Relaxed structures: TaMoC2

Films of TaMoC2 with (11-20) faces were cut to different thicknesses. Each has the bulk's composition, and bare surfaces. The in-plane lattice was held at the bulk's, and all atoms relaxed.

TaMoC2 (P-6m2), relaxed in LDA (VASP):
{"group": "P-6m2", "cell": {"a": 2.941, "c": 5.654}, "sites": [["C", "2i", "2/3", "1/3", 0.2396], ["Mo", "1a", 0, 0, 0], ["Ta", "1b", 0, 0, 0.5]]}

The (11-20) surface of TaMoC2 (P-6m2), 4.4 Å film, relaxed in LDA (VASP):
12
Lattice="5.6539 0 0 0 5.094 0 0 0 15.9303" pbc="T T F"
Mo 0 2.628 6.609
Ta 2.827 2.689 6.578
C 1.348 4.129 6.676
C 4.306 4.129 6.676
Mo 0 0.044 7.965
C 1.384 1.7 7.965
C 4.27 1.7 7.965
Ta 2.827 5.064 7.965
Mo 0 2.628 9.321
C 1.348 4.129 9.254
C 4.306 4.129 9.254
Ta 2.827 2.689 9.353

The (11-20) surface of TaMoC2 (P-6m2), 5.9 Å film, relaxed in LDA (VASP):
16
Lattice="5.6539 0 0 0 5.094 0 0 0 17.3954" pbc="T T F"
Ta 2.827 2.67 6.545
Mo 0 2.683 6.631
C 1.379 4.107 6.719
C 4.275 4.107 6.719
C 1.374 1.701 7.929
C 4.279 1.701 7.929
Mo 0 0.007 7.99
Ta 2.827 0.004 7.954
Mo 0 2.554 9.405
Ta 2.827 2.551 9.441
C 1.374 4.248 9.466
C 4.279 4.248 9.466
C 1.379 1.56 10.676
C 4.275 1.56 10.676
Mo 0 0.136 10.765
Ta 2.827 0.123 10.85

The (11-20) surface of TaMoC2 (P-6m2), 7.3 Å film, relaxed in LDA (VASP):
20
Lattice="5.6539 0 0 0 5.094 0 0 0 18.8605" pbc="T T F"
Mo 0 2.655 6.605
Ta 2.827 2.685 6.556
C 1.356 4.106 6.716
C 4.298 4.106 6.716
C 1.371 1.705 7.932
C 4.283 1.705 7.932
Ta 2.827 5.079 7.938
Mo 0 0.017 7.995
Mo 0 2.546 9.43
Ta 2.827 2.555 9.43
C 1.371 4.258 9.43
C 4.283 4.258 9.43
Mo 0 0.017 10.866
C 1.371 1.705 10.928
C 4.283 1.705 10.928
Ta 2.827 5.079 10.923
C 1.356 4.106 12.144
C 4.298 4.106 12.144
Mo 0 2.655 12.256
Ta 2.827 2.685 12.304

The (11-20) surface of TaMoC2 (P-6m2), 8.8 Å film, relaxed in LDA (VASP):
24
Lattice="5.6539 0 0 0 5.094 0 0 0 20.3257" pbc="T T F"
Ta 2.827 2.682 6.547
Mo 0 2.675 6.591
C 1.366 4.106 6.73
C 4.288 4.106 6.73
C 1.364 1.705 7.909
C 4.29 1.705 7.909
Ta 2.827 5.092 7.934
Mo 0 0.006 7.987
Ta 2.827 2.533 9.432
Mo 0 2.55 9.431
C 1.362 4.249 9.432
C 4.292 4.249 9.432
Mo 0 0.003 10.895
C 1.362 1.702 10.894
C 4.292 1.702 10.894
Ta 2.827 5.08 10.893
Mo 0 2.553 12.338
Ta 2.827 2.545 12.391
C 1.364 4.252 12.417
C 4.29 4.252 12.417
C 1.366 1.559 13.596
C 4.288 1.559 13.596
Mo 0 0.128 13.734
Ta 2.827 0.135 13.779
